Computed properties of Cu2AgZn (P4mm)

Cu2AgZn was derived from Au2AgZn (P4mm) by replacing Au by Cu.

Structure relaxed by r2SCAN in our DFT code. Relaxed separately: PBEsol (our DFT code).

Computing times, on virtual CPUs of a shared AMD EPYC server
Method | k-points | One run
r2SCAN (our DFT code) | 12×12×5 | 33 s on 1 CPU
PBEsol (our DFT code) | 12×12×5 | 32 s on 1 CPU
r2SCAN+SOC (our DFT code) | 12×12×5 | 65 s on 1 CPU
HSE06 (our DFT code) | 10×10×4 | 67 s on 2 CPUs
HISS (our DFT code) | 10×10×4 | 50 s on 2 CPUs
One run is the wall time to compute the 4-atom cell from scratch, at fixed geometry with those k-points, plus any analysis of its bands, orbitals and charges, which differs between methods.

The plasma energy is the unscreened one, from the bands' slopes on the Fermi surface, which was sampled on a fine grid of its own, and not on the k-mesh. It is not the plasmon's energy, which is shifted by transitions between bands. Among metals that have been measured, Drude fits to optical data mostly come within 10% of such values for simple and noble metals. They are up to about 40% lower for transition metals and their compounds, and lower still for strongly correlated ones. The mean over directions is a root mean square. The product ρλ of resistivity and mean free path follows from the Fermi surface alone, which was sampled on a fine grid of its own, and not on the k-mesh. It assumes one mean free path λ for all electrons, and gives neither ρ nor λ by itself. The smaller it is, the less resistivity a thin film's or wire's surfaces add. As a guide to real films it is rough: among metals that have been measured, fits to resistivity against thickness match it for some, and are larger for most, at times tenfold. The mean over directions is a harmonic one.

Property | Method and value
Formation energy (eV/atom) | r2SCAN gives 0.007, PBEsol gives −0.006
Volume per atom (Å³) | r2SCAN gives 13.46, PBEsol gives 13.22
Drude plasma energy (mean over directions), in eV | r2SCAN gives 8.92, PBEsol gives 8.75
Resistivity times mean free path, ρλ (mean over directions), in 10⁻¹⁶ Ω m² | r2SCAN gives 7.43, PBEsol gives 7.39

It has no band gap in r2SCAN. It has none in HSE06 or HISS either. VdW-DF2 in the program VASP disagrees on the volume per atom, giving 15.70 Å³.

At 0 K, PBEsol finds an imaginary vibration in a supercell of 128 atoms, which may only come from too few k-points.

The crystal is tetragonal (P4mm). Its primitive cell in JSON:
{"lattice_angstrom": [[2.8673, 0.0, 0.0], [0.0, 2.8673, 0.0], [0.0, 0.0, 6.5475]], "species": ["Zn", "Ag", "Cu", "Cu"], "fractional": [[0.5, 0.5, 0.2614], [0.0, 0.0, 0.9758], [0.0, 0.0, 0.4883], [0.5, 0.5, 0.7035]]}